Tetragonal HfZrGeTiO8 from first principles

This crystal was derived from Zr2GeSiO8 (I-4; itself made from ZrGeO4 by substitution) by replacing 50% of the Zr by Hf in an ordered pattern, then replacing Si by Ti.

We optimised the atoms and lattice with plane-wave PBEsol in our DFT code, keeping the symmetry. We then ran the hybrid HSE06 (VASP) on the result. For comparison we relaxed it with the machine-learned potential SevenNet-0+D3(BJ).

Computing times, on virtual CPUs of a shared Intel Xeon (Granite Rapids) server
Method | k-points | One run
PBEsol (our DFT code) | 6×6×6 | 2.2 min on 1 CPU
mBJ (VASP) | 6×6×6 | not given
HSE06 (VASP) | 3×3×3 | not given
SevenNet-0+D3(BJ) | n/a | under 1 s on 1 CPU
One run is the wall time to compute the 12-atom cell from scratch, at fixed geometry with those k-points, plus any analysis of its bands, orbitals and charges, which differs between methods.

The HSE06 k-mesh misses a band edge, which was reached by a step of 0.22 eV along the PBEsol bands.

The crystal is tetragonal (I-4). Its primitive cell in POSCAR format:
HfZrGeTiO8
1.0
-4.9022 0 0
0 4.9022 0
2.4511 -2.4511 -5.2182
O Ti Ge Hf Zr
8 1 1 1 1
Direct
0.8449 0.8866 0.331
0.1686 0.0962 0.8281
0.6595 0.7319 0.8281
0.4861 0.4444 0.331
0.2681 0.8314 0.1719
0.1134 0.5139 0.669
0.5556 0.1551 0.669
0.9038 0.3405 0.1719
0.75 0.25 0.5
0 0 0
0.25 0.75 0.5
0.5 0.5 0

At 0 K, PBEsol finds no imaginary vibration at the zone centre.

Property | PBEsol | HSE06 | SevenNet-0+D3(BJ)
Band gap (eV) | 3.27 | 4.93 | n/a
Formation energy (eV/atom) | −2.997 | n/a | −3.006
Volume per atom (Å³) | 10.45 | n/a | 10.62
Bulk modulus (GPa) | 220 | n/a | 211
Harmonic-mean electron mass (m_e) | 2.400 | n/a | n/a

In PBEsol the gap is indirect; the valence edge is mainly O p; the conduction edge is mainly Ti d. mBJ in the program VASP disagrees on the harmonic-mean electron mass, giving 3.284 m_e.